Computed properties of Hf2ZrS4Te2 (P-3m1)

The starting structure is that of HfS2 (P-3m1), with 1/3 of the S replaced by Te and 1/3 of the Hf replaced by Zr in one ordered arrangement.

How was it computed?
We optimised the atoms and lattice with plane-wave r2SCAN+rVV10 in VASP, keeping the symmetry. We then ran the hybrid HSE06 (VASP) and PBEsol+SOC (VASP) on the result. For comparison we relaxed it with rev-vdW-DF2 (VASP).

Computing times, on virtual CPUs of a shared AMD EPYC server
Method | k-points | One run
r2SCAN+rVV10 (VASP) | 9×9×2 | 3.5 min on 4 CPUs
rev-vdW-DF2 (VASP) | 9×9×2 | 2.7 min on 2 CPUs
PBEsol+SOC (VASP) | 9×9×2 | 2.9 min on 4 CPUs
N12-SX (VASP) | 5×5×1 | 14 min on 4 CPUs
HSE06 (VASP) | 10×10×2 | 17 min on 16 CPUs
One run is the wall time to compute the 9-atom cell from scratch, at fixed geometry with those k-points, plus any analysis of its bands, orbitals and charges, which differs between methods. HSE06 (VASP) takes its exact exchange from every second k-point along each axis.

The formation energy's elemental references include the S8 molecule. HSE06 tends to make a metal's bands too wide and its moments too large, so a GGA is often nearer to measurement. The density of states is a broadened average over interpolated bands, and can be 20% or more from the value at the Fermi level itself.

What does the calculation predict?
Property | Method and value
Formation energy (eV/atom) | r2SCAN+rVV10 gives −1.559, rev-vdW-DF2 gives −1.409
Volume per atom (Å³) | r2SCAN+rVV10 gives 25.12, rev-vdW-DF2 gives 24.63
Density of states at E_F (states/eV per atom) | r2SCAN+rVV10 gives 0.18, HSE06 gives 0.09, rev-vdW-DF2 gives 0.26, PBEsol+SOC gives 0.25

It has no band gap in r2SCAN+rVV10, and the states at the Fermi level are mainly Hf d and Zr d. It has none in HSE06 either.

Where are the atoms?
Trigonal, P-3m1 (No. 164), with a = 3.743 Å, c = 18.636 Å
S 2d (1/3, 2/3, 0.0762), 2d (1/3, 2/3, 0.4190)
Zr 1a (0, 0, 0)
Te 2d (2/3, 1/3, 0.2468)
Hf 2c (0, 0, 0.3487)